Relaxed structures: FePdNi4

Films of FePdNi4 were cut with (100) or (110) faces. Each has the bulk's composition, and bare surfaces. Indices refer to the conventional cell of the ordered crystal (C2/m). The in-plane lattice was held at the bulk's, and all atoms relaxed.

The (100) surface of FePdNi4 (C2/m), 11.3 Å film, spin-polarized, relaxed in r2SCAN:
18
Lattice="3.5601 0 0 0 5.1191 0 0 0 23.1388" pbc="T T F"
Ni 0 2.628 6.581
Ni 0 5.007 6.593
Pd 1.78 1.279 7.704
Fe 1.78 3.83 7.766
Ni 0 5.063 9.012
Ni 0 2.566 9.084
Ni 1.78 1.307 10.308
Ni 1.78 3.789 10.266
Fe 0 2.541 11.569
Pd 0 5.1 11.569
Ni 1.78 3.775 12.831
Ni 1.78 1.292 12.873
Ni 0 0.018 14.127
Ni 0 2.516 14.055
Fe 1.78 1.252 15.373
Pd 1.78 3.803 15.435
Ni 0 0.075 16.546
Ni 0 2.454 16.558

The (110) surface of FePdNi4 (C2/m), 12.8 Å film, spin-polarized, relaxed in r2SCAN:
24
Lattice="5.1191 0.0014 0 -1.288 4.1975 0 0 0 24.7578" pbc="T T F"
Ni 1.219 0.343 6.59
Ni 3.921 0.439 6.613
Pd 1.283 2.667 7.442
Fe 3.829 2.675 7.576
Ni -0.039 0.755 8.629
Ni 2.593 0.794 8.616
Ni -0.047 3.056 9.673
Ni 2.566 3.097 9.697
Pd 1.276 1.169 10.777
Fe 3.83 1.171 10.775
Ni 3.792 3.425 11.806
Ni 1.317 3.484 11.848
Ni -0.064 1.552 12.909
Ni 2.581 1.612 12.951
Pd -0.023 3.867 13.981
Fe 2.542 3.866 13.983
Ni 3.806 1.941 15.061
Ni 1.3 1.98 15.085
Ni 5.067 0.046 16.141
Ni 2.58 0.084 16.129
Fe 2.543 2.363 17.182
Pd -0.03 2.369 17.316
Ni 3.739 0.401 18.145
Ni 1.322 0.495 18.168
